Relaxed structures: ZnGeAs2

In ZnGeAs2, every As atom was replaced by P or Sb. Each began in the structure of ZnGeAs2, and the atoms and the lattice relaxed within its symmetry.

ZnGeAs2 (I-42d), relaxed in TM (VASP):
{"group": "I-42d", "cell": {"a": 5.649, "c": 11.141}, "sites": [["As", "8d", 0.2495, 0.75, 0.625], ["Ge", "4b", 0, 0, 0.5], ["Zn", "4a", 0, 0, 0]]}

ZnGeAs2 (I-42d), relaxed in PBE0 (our DFT code):
{"group": "I-42d", "cell": {"a": 5.694, "c": 11.207}, "sites": [["As", "8d", 0.2461, 0.75, 0.625], ["Ge", "4b", 0, 0, 0.5], ["Zn", "4a", 0, 0, 0]]}

ZnGeP2 (I-42d), relaxed in TM (VASP):
{"group": "I-42d", "cell": {"a": 5.427, "c": 10.663}, "sites": [["Ge", "4b", 0, 0, 0.5], ["P", "8d", 0.2456, 0.75, 0.625], ["Zn", "4a", 0, 0, 0]]}

ZnGeSb2 (I-42d), relaxed in HSE06 (our DFT code):
{"group": "I-42d", "cell": {"a": 6.139, "c": 12.165}, "sites": [["Ge", "4b", 0, 0, 0.5], ["Sb", "8d", 0.2491, 0.75, 0.125], ["Zn", "4a", 0, 0, 0]]}

ZnGeSb2 (I-42d), relaxed in LDA (GPAW):
{"group": "I-42d", "cell": {"a": 6.01, "c": 11.967}, "sites": [["Ge", "4b", 0, 0, 0.5], ["Sb", "8d", 0.2425, 0.75, 0.125], ["Zn", "4a", 0, 0, 0]]}

ZnGeSb2 (I-42d), relaxed in TM (VASP):
{"group": "I-42d", "cell": {"a": 6.074, "c": 12.077}, "sites": [["Ge", "4b", 0, 0, 0.5], ["Sb", "8d", 0.245, 0.75, 0.125], ["Zn", "4a", 0, 0, 0]]}

ZnGeSb2 (I-42d), relaxed in PBE0 (our DFT code):
{"group": "I-42d", "cell": {"a": 6.131, "c": 12.153}, "sites": [["Ge", "4b", 0, 0, 0.5], ["Sb", "8d", 0.249, 0.75, 0.125], ["Zn", "4a", 0, 0, 0]]}

ZnGeP2 (I-42d), held on the lattice of ZnGeAs2, relaxed in HSE06 (our DFT code):
{"group": "I-42d", "cell": {"a": 5.7, "c": 11.216}, "sites": [["Ge", "4b", 0, 0, 0.5], ["P", "8d", 0.2384, 0.75, 0.625], ["Zn", "4a", 0, 0, 0]]}

ZnGeP2 (I-42d), held on the lattice of ZnGeAs2, relaxed in PBEsol (our DFT code):
{"group": "I-42d", "cell": {"a": 5.655, "c": 11.187}, "sites": [["Ge", "4b", 0, 0, 0.5], ["P", "8d", 0.2451, 0.75, 0.625], ["Zn", "4a", 0, 0, 0]]}

ZnGeP2 (I-42d), held on the lattice of ZnGeAs2, relaxed in r2SCAN (our DFT code):
{"group": "I-42d", "cell": {"a": 5.673, "c": 11.2}, "sites": [["Ge", "4b", 0, 0, 0.5], ["P", "8d", 0.2424, 0.75, 0.625], ["Zn", "4a", 0, 0, 0]]}

ZnGeP2 (I-42d), held on the lattice of ZnGeAs2, relaxed in LDA (GPAW):
{"group": "I-42d", "cell": {"a": 5.597, "c": 11.093}, "sites": [["Ge", "4b", 0, 0, 0.5], ["P", "8d", 0.2477, 0.75, 0.625], ["Zn", "4a", 0, 0, 0]]}

ZnGeP2 (I-42d), held on the lattice of ZnGeAs2, relaxed in TM (VASP):
{"group": "I-42d", "cell": {"a": 5.649, "c": 11.141}, "sites": [["Ge", "4b", 0, 0, 0.5], ["P", "8d", 0.2419, 0.75, 0.625], ["Zn", "4a", 0, 0, 0]]}

ZnGeP2 (I-42d), held on the lattice of ZnGeAs2, relaxed in PBE0 (our DFT code):
{"group": "I-42d", "cell": {"a": 5.695, "c": 11.207}, "sites": [["Ge", "4b", 0, 0, 0.5], ["P", "8d", 0.2385, 0.75, 0.625], ["Zn", "4a", 0, 0, 0]]}
